Relaxed structures: AgAlTe2

A uniaxial stress strained AgAlTe2 along [100]. Positive strain is tensile. Indices refer to the conventional cell of the ordered crystal (Pm). The atoms and the rest of the lattice relaxed, so that the only stress is the imposed one.

AgAlTe2 (Pm), -1.5% uniaxial strain along [100], relaxed in PBEsol:
{"group": "Pm", "cell": {"a": 7.296, "b": 7.818, "c": 7.548, "beta": 93.99}, "sites": [["Ag", "1a", 0.0216, 0, 0.5135], ["Ag", "1a", 0.506, 0, 0.6871], ["Ag", "1b", 0.4979, 0.5, 0.9983], ["Ag", "1b", 0.6966, 0.5, 0.4716], ["Al", "1a", 0.4833, 0, 0.3343], ["Al", "1b", 0.3387, 0.5, 0.5242], ["Al", "2c", 0.9904, 0.3351, 0.9992], ["Te", "2c", 0.1965, 0.2363, 0.3053], ["Te", "2c", 0.2949, 0.2701, 0.7975], ["Te", "2c", 0.6913, 0.2579, 0.1941], ["Te", "2c", 0.8048, 0.2287, 0.6894]]}

AgAlTe2 (Pm), +1.5% uniaxial strain along [100], relaxed in PBEsol:
{"group": "Pm", "cell": {"a": 7.378, "b": 7.795, "c": 7.519, "beta": 92.25}, "sites": [["Ag", "1a", 0.5075, 0, 0.013], ["Ag", "1a", 0.6937, 0, 0.514], ["Ag", "1b", 0.4774, 0.5, 0.6917], ["Ag", "1b", 0.9971, 0.5, 0.5004], ["Al", "1a", 0.3348, 0, 0.4769], ["Al", "1b", 0.5166, 0.5, 0.3373], ["Al", "2c", 0.9988, 0.3348, 0.9931], ["Te", "2c", 0.1945, 0.2579, 0.6883], ["Te", "2c", 0.302, 0.2355, 0.1948], ["Te", "2c", 0.6942, 0.2291, 0.8064], ["Te", "2c", 0.7971, 0.2711, 0.3008]]}

AgAlTe2 (Pm), +3% uniaxial strain along [100], relaxed in PBEsol:
{"group": "Pm", "cell": {"a": 7.28, "b": 7.8, "c": 7.631, "beta": 91.1}, "sites": [["Ag", "1a", 0.5061, 0, 0.0101], ["Ag", "1a", 0.696, 0, 0.517], ["Ag", "1b", 0.4824, 0.5, 0.6898], ["Ag", "1b", 0.9961, 0.5, 0.5018], ["Al", "1a", 0.3354, 0, 0.4736], ["Al", "1b", 0.5103, 0.5, 0.3358], ["Al", "2c", 0.9983, 0.3352, 0.9946], ["Te", "2c", 0.1955, 0.2585, 0.686], ["Te", "2c", 0.2996, 0.235, 0.1935], ["Te", "2c", 0.698, 0.229, 0.8071], ["Te", "2c", 0.7956, 0.2724, 0.3048]]}

AgAlTe2 (Pm), +3% uniaxial strain along [100], other dimensions held, relaxed in PBEsol:
{"group": "Pm", "cell": {"a": 7.468, "b": 7.803, "c": 7.629, "beta": 93.29}, "sites": [["Ag", "1a", 0.5065, 0, 0.0129], ["Ag", "1a", 0.6921, 0, 0.5153], ["Ag", "1b", 0.478, 0.5, 0.6903], ["Ag", "1b", 0.9969, 0.5, 0.4992], ["Al", "1a", 0.3338, 0, 0.4774], ["Al", "1b", 0.5189, 0.5, 0.338], ["Al", "2c", 0.999, 0.3341, 0.9928], ["Te", "2c", 0.1951, 0.2597, 0.6876], ["Te", "2c", 0.3029, 0.2344, 0.1941], ["Te", "2c", 0.6932, 0.2272, 0.8078], ["Te", "2c", 0.7967, 0.2707, 0.3012]]}
